Relaxed structures: AlHf2VO8

Biaxial strain was applied to AlHf2VO8 in the (001) plane. Positive strain is tensile. The atoms and the rest of the lattice relaxed, so that the only stress is the imposed one.

AlHf2VO8 (I-4), +1.2% biaxial strain in the (001) plane, relaxed in PBE (GPAW):
{"group": "I-4", "cell": {"a": 4.968, "c": 10.378}, "sites": [["Al", "2a", 0, 0, 0], ["Hf", "2b", 0, 0, 0.5], ["Hf", "2c", 0, 0.5, 0.25], ["O", "8g", 0.1688, 0.7603, 0.6687], ["O", "8g", 0.1735, 0.2738, 0.0846], ["V", "2d", 0, 0.5, 0.75]]}

AlHf2VO8 (I-4), +2.4% biaxial strain in the (001) plane, relaxed in PBE (GPAW):
{"group": "I-4", "cell": {"a": 5.027, "c": 10.281}, "sites": [["Al", "2a", 0, 0, 0], ["Hf", "2b", 0, 0, 0.5], ["Hf", "2c", 0, 0.5, 0.25], ["O", "8g", 0.1661, 0.7601, 0.6685], ["O", "8g", 0.1713, 0.275, 0.0846], ["V", "2d", 0, 0.5, 0.75]]}

AlHf2VO8 (I-4), +3.6% biaxial strain in the (001) plane, relaxed in PBE (GPAW):
{"group": "I-4", "cell": {"a": 5.085, "c": 10.188}, "sites": [["Al", "2a", 0, 0, 0], ["Hf", "2b", 0, 0, 0.5], ["Hf", "2c", 0, 0.5, 0.25], ["O", "8g", 0.1626, 0.7601, 0.6681], ["O", "8g", 0.1686, 0.2761, 0.0847], ["V", "2d", 0, 0.5, 0.75]]}

AlHf2VO8 (I-4), +3.6% biaxial strain in the (001) plane, other dimensions held, relaxed in PBE (GPAW):
{"group": "I-4", "cell": {"a": 5.085, "c": 10.479}, "sites": [["Al", "2a", 0, 0, 0], ["Hf", "2b", 0, 0, 0.5], ["Hf", "2c", 0, 0.5, 0.25], ["O", "8g", 0.1647, 0.7599, 0.6702], ["O", "8g", 0.1706, 0.2773, 0.0833], ["V", "2d", 0, 0.5, 0.75]]}
